Relaxed structures: YPd2Ga

The outermost plane of Ga on both faces of a (100) film of YPd2Ga was replaced by Al, Si or In. The film has 16 atoms in its cell. They relaxed, at the in-plane lattice that an earlier step gave it.

A (100) film of YPd2Ga, about 7 Å thick, relaxed in PBEsol:
16
Lattice="7.0592 0 0 0 5.5156 0 0 0 19.3026" pbc="T T F"
Pd 0.367 4.88 6.652
Pd 3.162 4.88 6.652
Ga 5.294 0.756 6.834
Y 1.765 1.967 7.525
Y 5.294 3.606 8.146
Ga 1.765 4.745 8.681
Pd 3.897 0.614 9.091
Pd 6.692 0.614 9.091
Pd 0.367 3.372 10.211
Pd 3.162 3.372 10.211
Ga 5.294 1.987 10.622
Y 1.765 0.849 11.157
Y 5.294 4.725 11.777
Ga 1.765 3.514 12.469
Pd 3.897 2.122 12.651
Pd 6.692 2.122 12.651

A (100) film of YPd2Ga, about 7 Å thick, with Al for the outermost Ga, relaxed in PBEsol:
16
Lattice="7.0592 0 0 0 5.5156 0 0 0 18.9989" pbc="T T F"
Pd 0.35 4.86 6.48
Pd 3.18 4.86 6.48
Al 5.294 0.727 6.669
Y 1.765 1.933 7.296
Y 5.294 3.617 8.056
Ga 1.765 4.721 8.506
Pd 3.898 0.673 8.87
Pd 6.691 0.673 8.87
Pd 0.369 3.431 10.129
Pd 3.161 3.431 10.129
Ga 5.294 1.963 10.493
Y 1.765 0.859 10.943
Y 5.294 4.691 11.703
Al 1.765 3.485 12.33
Pd 3.879 2.102 12.519
Pd 6.71 2.102 12.519

A (100) film of YPd2Ga, about 7 Å thick, with Si for the outermost Ga, relaxed in PBEsol:
16
Lattice="7.0592 0 0 0 5.5156 0 0 0 18.9989" pbc="T T F"
Pd 0.329 5.038 6.507
Pd 3.2 5.038 6.507
Si 5.294 0.717 6.871
Y 1.765 1.961 7.467
Y 5.294 3.485 7.895
Ga 1.765 4.736 8.508
Pd 3.908 0.544 9.006
Pd 6.681 0.544 9.006
Pd 0.379 3.302 9.992
Pd 3.151 3.302 9.992
Ga 5.294 1.978 10.491
Y 1.765 0.727 11.104
Y 5.294 4.719 11.532
Si 1.765 3.474 12.128
Pd 3.859 2.28 12.492
Pd 6.73 2.28 12.492

A (100) film of YPd2Ga, about 7 Å thick, with In for the outermost Ga, relaxed in PBEsol:
16
Lattice="7.0592 0 0 0 5.5156 0 0 0 18.9989" pbc="T T F"
In 5.294 0.889 6.398
Pd 0.399 4.747 6.495
Pd 3.13 4.747 6.495
Y 1.765 1.957 7.321
Y 5.294 3.691 8.024
Ga 1.765 4.747 8.551
Pd 3.886 0.642 8.907
Pd 6.703 0.642 8.907
Pd 0.356 3.4 10.092
Pd 3.173 3.4 10.092
Ga 5.294 1.989 10.448
Y 1.765 0.933 10.975
Y 5.294 4.715 11.678
Pd 3.929 1.989 12.504
Pd 6.66 1.989 12.504
In 1.765 3.647 12.601
